Relaxed structures: Ti3C2Ge

In Ti3C2Ge, one Ge atom in 8 was replaced by Sn or Sb. All runs used one cell of 48 atoms, in which the atoms and the lattice relaxed.

Sn substituting for Ge in Ti3C2Ge (P63/mmc), 1 in 8, relaxed in r2SCAN:
{"group": "P-6m2", "cell": {"a": 6.191, "c": 17.933}, "sites": [["C", "2h", "1/3", "2/3", 0.1764], ["C", "2i", "2/3", "1/3", 0.3186], ["C", "6n", 0.1671, 0.3343, 0.3197], ["C", "6n", 0.3332, 0.1666, 0.1765], ["Ge", "1a", 0, 0, 0], ["Ge", "3j", 0.5002, 0.0005, 0], ["Ge", "3k", 0.5024, 0.0049, 0.5], ["Sn", "1b", 0, 0, 0.5], ["Ti", "2g", 0, 0, 0.2481], ["Ti", "2h", "1/3", "2/3", 0.3812], ["Ti", "2i", "2/3", "1/3", 0.1164], ["Ti", "6n", 0.001, 0.5005, 0.2479], ["Ti", "6n", 0.1666, 0.3332, 0.1163], ["Ti", "6n", 0.3366, 0.1683, 0.3788]]}

Sn substituting for Ge in Ti3C2Ge (P63/mmc), 1 in 8, relaxed in PBEsol:
{"group": "P-6m2", "cell": {"a": 6.14, "c": 17.831}, "sites": [["C", "2h", "1/3", "2/3", 0.1769], ["C", "2i", "2/3", "1/3", 0.3182], ["C", "6n", 0.1671, 0.3342, 0.3194], ["C", "6n", 0.3332, 0.1666, 0.177], ["Ge", "1a", 0, 0, 0], ["Ge", "3j", 0.5002, 0.0004, 0], ["Ge", "3k", 0.5021, 0.0043, 0.5], ["Sn", "1b", 0, 0, 0.5], ["Ti", "2g", 0, 0, 0.2482], ["Ti", "2h", "1/3", "2/3", 0.3811], ["Ti", "2i", "2/3", "1/3", 0.1166], ["Ti", "6n", 0.001, 0.5005, 0.2479], ["Ti", "6n", 0.1666, 0.3332, 0.1165], ["Ti", "6n", 0.3367, 0.1683, 0.3788]]}

Sb substituting for Ge in Ti3C2Ge (P63/mmc), 1 in 8, relaxed in r2SCAN:
{"group": "P-6m2", "cell": {"a": 6.193, "c": 17.91}, "sites": [["C", "2h", "1/3", "2/3", 0.1766], ["C", "2i", "2/3", "1/3", 0.319], ["C", "6n", 0.1669, 0.3338, 0.3199], ["C", "6n", 0.3332, 0.1666, 0.1767], ["Ge", "1a", 0, 0, 0], ["Ge", "3j", 0.5001, 0.0002, 0], ["Ge", "3k", 0.5007, 0.0015, 0.5], ["Sb", "1b", 0, 0, 0.5], ["Ti", "2g", 0, 0, 0.2484], ["Ti", "2h", "1/3", "2/3", 0.3813], ["Ti", "2i", "2/3", "1/3", 0.1165], ["Ti", "6n", 0.001, 0.5005, 0.2483], ["Ti", "6n", 0.1666, 0.3332, 0.1164], ["Ti", "6n", 0.3367, 0.1684, 0.3795]]}

Sb substituting for Ge in Ti3C2Ge (P63/mmc), 1 in 8, relaxed in PBEsol:
{"group": "P-6m2", "cell": {"a": 6.141, "c": 17.811}, "sites": [["C", "2h", "1/3", "2/3", 0.1771], ["C", "2i", "2/3", "1/3", 0.3186], ["C", "6n", 0.1669, 0.3337, 0.3196], ["C", "6n", 0.3332, 0.1666, 0.1772], ["Ge", "1a", 0, 0, 0], ["Ge", "3j", 0.5, 0.0001, 0], ["Ge", "3k", 0.5006, 0.0013, 0.5], ["Sb", "1b", 0, 0, 0.5], ["Ti", "2g", 0, 0, 0.2484], ["Ti", "2h", "1/3", "2/3", 0.3812], ["Ti", "2i", "2/3", "1/3", 0.1167], ["Ti", "6n", 0.0009, 0.5004, 0.2483], ["Ti", "6n", 0.1666, 0.3332, 0.1166], ["Ti", "6n", 0.3366, 0.1683, 0.3795]]}
